Relaxed structures: B2CTe

Sheets with different numbers of (0001) layers were taken from layered B2CTe, stacked as in the bulk. Indices refer to the conventional cell of the ordered crystal (R3m). Each sheet stands free in vacuum, and its atoms and in-plane lattice relaxed.

B2CTe (R3m), relaxed in rev-vdW-DF2 (VASP):
{"group": "R3m", "cell": {"a": 3.076, "c": 18.359}, "sites": [["B", "3a", 0, 0, 0.0888], ["B", "3a", 0, 0, 0.6618], ["C", "3a", 0, 0, 0.0029], ["Te", "3a", 0, 0, 0.4965]]}

A sheet of B2CTe (R3m), 1 layer, relaxed in rev-vdW-DF2 (VASP):
4
Lattice="3.0705 0 0 -1.5352 2.6591 0 0 0 16.0913" pbc="T T F"
B 1.535 0.886 6.518
C 0 0 6.639
B 0 0 8.218
Te 0 1.773 9.586

A sheet of B2CTe (R3m), 2 layers, relaxed in rev-vdW-DF2 (VASP):
8
Lattice="3.074 0 0 -1.537 2.6621 0 0 0 22.211" pbc="T T F"
B 1.537 0.887 6.54
C 0 0 6.662
B 0 0 8.242
Te 0 1.775 9.608
B 0 1.775 12.596
C 1.537 0.887 12.746
B 1.537 0.887 14.32
Te 0 0 15.686

A sheet of B2CTe (R3m), 4 layers, relaxed in rev-vdW-DF2 (VASP):
16
Lattice="3.0748 0 0 -1.5374 2.6628 0 0 0 34.4504" pbc="T T F"
B 1.537 0.888 6.525
C 0 0 6.647
B 0 0 8.228
Te 0 1.775 9.592
B 0 1.775 12.624
C 1.537 0.888 12.765
B 1.537 0.888 14.342
Te 0 0 15.708
B 0 0 18.752
C 0 1.775 18.894
B 0 1.775 20.47
Te 1.537 0.888 21.836
B 1.537 0.888 24.843
C 0 0 24.992
B 0 0 26.567
Te 0 1.775 27.93
